Relaxed structures: TiVO4

Biaxial strain was applied to TiVO4 in the (010) plane. Positive strain is tensile. Indices refer to the conventional cell of the ordered crystal (Pc). On the tetragonal axes of the simpler crystal in which Ti and V aren't told apart, (010) is of the type {100}. The atoms and the rest of the lattice relaxed, so that the only stress is the imposed one.

TiVO4 (Pc), -3% biaxial strain in the (010) plane, spin-polarized, relaxed in PBEsol (VASP):
{"group": "Pc", "cell": {"a": 5.252, "b": 4.716, "c": 5.237, "beta": 115.14}, "sites": [["O", "2a", 0.102, 0.4301, 0.3863], ["O", "2a", 0.3981, 0.0698, 0.1138], ["O", "2a", 0.6132, 0.4383, 0.8988], ["O", "2a", 0.8869, 0.0618, 0.6013], ["Ti", "2a", 0.2499, 0.25, 0.75], ["V", "2a", 0.7499, 0.25, 0.2499]]}

TiVO4 (Pc), -1.5% biaxial strain in the (010) plane, spin-polarized, relaxed in PBEsol (VASP):
{"group": "Pc", "cell": {"a": 5.333, "b": 4.64, "c": 5.318, "beta": 115.14}, "sites": [["O", "2a", 0.1019, 0.4362, 0.3932], ["O", "2a", 0.406, 0.0618, 0.1099], ["O", "2a", 0.6153, 0.4469, 0.9078], ["O", "2a", 0.896, 0.0556, 0.6013], ["Ti", "2a", 0.2393, 0.2486, 0.7444], ["V", "2a", 0.7415, 0.2536, 0.2435]]}

TiVO4 (Pc), +1.5% biaxial strain in the (010) plane, spin-polarized, relaxed in PBEsol (VASP):
{"group": "Pc", "cell": {"a": 5.496, "b": 4.484, "c": 5.48, "beta": 115.14}, "sites": [["O", "2a", 0.1001, 0.4495, 0.4055], ["O", "2a", 0.4156, 0.0481, 0.1023], ["O", "2a", 0.6174, 0.4629, 0.9193], ["O", "2a", 0.9061, 0.0404, 0.5957], ["Ti", "2a", 0.2276, 0.2435, 0.7386], ["V", "2a", 0.7331, 0.2587, 0.2385]]}

TiVO4 (Pc), +3% biaxial strain in the (010) plane, spin-polarized, relaxed in PBEsol (VASP):
{"group": "Pc", "cell": {"a": 5.577, "b": 4.411, "c": 5.561, "beta": 115.14}, "sites": [["O", "2a", 0.1, 0.4537, 0.4095], ["O", "2a", 0.418, 0.0449, 0.1005], ["O", "2a", 0.6191, 0.4677, 0.9229], ["O", "2a", 0.9086, 0.0355, 0.5942], ["Ti", "2a", 0.2238, 0.2415, 0.7361], ["V", "2a", 0.7306, 0.2598, 0.2368]]}

TiVO4 (Pc), +3% biaxial strain in the (010) plane, other dimensions held, spin-polarized, relaxed in PBEsol (VASP):
{"group": "Pc", "cell": {"a": 5.577, "b": 4.562, "c": 5.561, "beta": 115.14}, "sites": [["O", "2a", 0.1042, 0.4474, 0.4081], ["O", "2a", 0.4159, 0.0542, 0.1024], ["O", "2a", 0.6242, 0.4634, 0.922], ["O", "2a", 0.9067, 0.0433, 0.5969], ["Ti", "2a", 0.2203, 0.2414, 0.7344], ["V", "2a", 0.7287, 0.2629, 0.2361]]}
